La4FeOsRh2Si8 (Cm)

La4FeOsRh2Si8 was modelled from La2FeRhSi4 (Amm2) by replacing 50% of the Fe by Os in an ordered pattern.

How was it computed?
VASP relaxed the cell in r2SCAN, with PBE PAW potentials (Si, Fe, Rh_pv, La, Os), a 450 eV cutoff, Gaussian smearing of 0.1 eV. A copy was also relaxed with PBEsol (VASP) and the machine-learned potential MACE-MPA-0.

Computing times, on virtual CPUs of a shared Intel Xeon server
Method | k-points | One run
r2SCAN (VASP) | 6×6×4 | not given
r2SCAN (GPAW) | 6×6×4 | 65 min on 8 CPUs
PBEsol (VASP) | 6×6×4 | not given
MS1 (VASP) | 6×6×4 | not given
MACE-MPA-0 | n/a | under 1 s on 1 CPU
One run is the wall time to compute the 16-atom cell from scratch, at fixed geometry with those k-points, plus any analysis of its bands, orbitals and charges, which differs between methods.

The properties listed below are for a state with no moment on Fe. The density of states is a broadened average over interpolated bands, and can be 20% or more from the value at the Fermi level itself.

Where are the atoms?
The crystal is monoclinic (Cm). Its primitive cell in POSCAR format:
La4FeOsRh2Si8
1.0
4.1039 4.2442 -0.0004
-4.1039 4.2442 -0.0004
0 -2.1229 8.6305
Si Os Fe Rh La
8 1 1 2 4
Direct
0.1796 0.1796 0.719
0.6798 0.6798 0.7195
0.1104 0.1104 0.4228
0.6007 0.6007 0.4226
0.534 0.0466 0.1612
0.0466 0.534 0.1612
0.967 0.4662 0.8657
0.4662 0.967 0.8657
0.8229 0.8229 0.2922
0.323 0.323 0.2924
0.8227 0.3227 0.2908
0.3227 0.8227 0.2908
0.0004 0.0004 0.9999
0.4996 0.4996 0.9997
0.6454 0.1465 0.5835
0.1465 0.6454 0.5835

What does the calculation predict?
Method | Formation energy (eV/atom) | Volume per atom (Å³) | Bulk modulus (GPa) | Density of states within 0.4 eV of E_F (states/eV per atom)
r2SCAN | −0.844 | 18.79 | n/a | 0.39
PBEsol | −0.872 | 18.28 | n/a | 0.45
MACE-MPA-0 | −0.838 | 18.88 | 107 | n/a

It has no band gap in r2SCAN.

What is known of its stability?
At 0 K, MACE-MPA-0 finds no imaginary vibration in a supercell of 64 atoms.